Relaxed structures: Ag2In

Films of Ag2In were cut with (001) or (101) faces. Each has the bulk's composition, and bare surfaces. Indices refer to the conventional cell of the ordered crystal (I41/amd). On the cubic axes of the simpler crystal in which Ag and In aren't told apart, (001) is of the type {100} and (101) is of the type {610}. The in-plane lattice was held at the bulk's, and all atoms relaxed.

Ag2In (I41/amd), relaxed in r2SCAN:
{"group": "I4_1/amd", "origin": 2, "cell": {"a": 4.215, "c": 25.565}, "sites": [["Ag", "8e", 0, 0.25, 0.1254], ["Ag", "8e", 0, 0.25, 0.2924], ["In", "8e", 0, 0.25, 0.7947]]}

Ag2In (I41/amd), relaxed in PBEsol:
{"group": "I4_1/amd", "origin": 2, "cell": {"a": 4.165, "c": 25.294}, "sites": [["Ag", "8e", 0, 0.25, 0.1252], ["Ag", "8e", 0, 0.25, 0.292], ["In", "8e", 0, 0.25, 0.7949]]}

The (001) surface of Ag2In (I41/amd), 12.6 Å film, relaxed in r2SCAN:
12
Lattice="4.2143 0 0 0 4.2143 0 0 0 23.5204" pbc="T T F"
In 2.107 0 6.377
Ag 0 2.107 6.626
Ag 0 0 8.586
Ag 2.107 2.107 8.608
In 2.107 0 10.618
Ag 0 2.107 10.727
Ag 2.107 2.107 12.794
In 0 0 12.903
Ag 2.107 0 14.934
Ag 0 2.107 14.912
Ag 2.107 2.107 16.895
In 0 0 17.143

The (001) surface of Ag2In (I41/amd), 12.6 Å film, relaxed in PBEsol:
12
Lattice="4.1649 0 0 0 4.1649 0 0 0 23.5204" pbc="T T F"
In 2.082 0 6.418
Ag 0 2.082 6.661
Ag 0 0 8.614
Ag 2.082 2.082 8.629
In 2.082 0 10.624
Ag 0 2.082 10.733
Ag 2.082 2.082 12.788
In 0 0 12.896
Ag 2.082 0 14.906
Ag 0 2.082 14.891
Ag 2.082 2.082 16.859
In 0 0 17.103

The (101) surface of Ag2In (I41/amd), 8.2 Å film, relaxed in r2SCAN:
24
Lattice="13.1264 -0.002 0 -0.6759 4.1598 0 0 0 20.8499" pbc="T T F"
In 8.627 3.536 6.669
In 4.574 2.878 6.808
Ag 6.991 1.136 7.054
Ag 2.878 0.468 7.465
Ag 0.423 2.203 7.818
Ag 11.132 3.943 8.112
Ag 9.383 1.525 8.642
Ag 6.825 3.244 9.051
Ag 5.196 0.844 9.258
In 2.775 2.586 9.444
Ag 1.053 0.171 9.768
In 11.835 1.923 10.163
In 9.204 3.63 10.687
Ag 7.535 1.224 11.081
In 5.137 2.97 11.406
Ag 3.392 0.551 11.592
Ag 1.088 2.312 11.799
Ag 11.656 4.029 12.208
Ag 9.908 1.61 12.738
Ag 7.49 3.352 13.032
Ag 5.711 0.928 13.385
Ag 1.597 0.26 13.796
In 3.338 2.677 14.042
In 12.413 2.017 14.181

The (101) surface of Ag2In (I41/amd), 8.2 Å film, relaxed in PBEsol:
24
Lattice="12.9854 0.0001 0 -0.6679 4.111 0 0 0 20.8499" pbc="T T F"
In 8.529 3.496 6.705
In 4.528 2.845 6.858
Ag 6.905 1.122 7.085
Ag 2.833 0.46 7.497
Ag 0.418 2.178 7.841
Ag 11.006 3.898 8.146
Ag 9.284 1.508 8.66
Ag 6.755 3.207 9.062
Ag 5.136 0.834 9.27
In 2.74 2.555 9.457
Ag 1.04 0.169 9.788
In 11.714 1.903 10.163
In 9.1 3.588 10.687
Ag 7.456 1.211 11.062
In 5.089 2.937 11.393
Ag 3.361 0.546 11.58
Ag 1.074 2.284 11.788
Ag 11.53 3.983 12.19
Ag 9.808 1.594 12.703
Ag 7.411 3.314 13.009
Ag 5.664 0.92 13.353
Ag 1.592 0.259 13.765
In 3.3 2.646 13.992
In 12.285 1.996 14.144
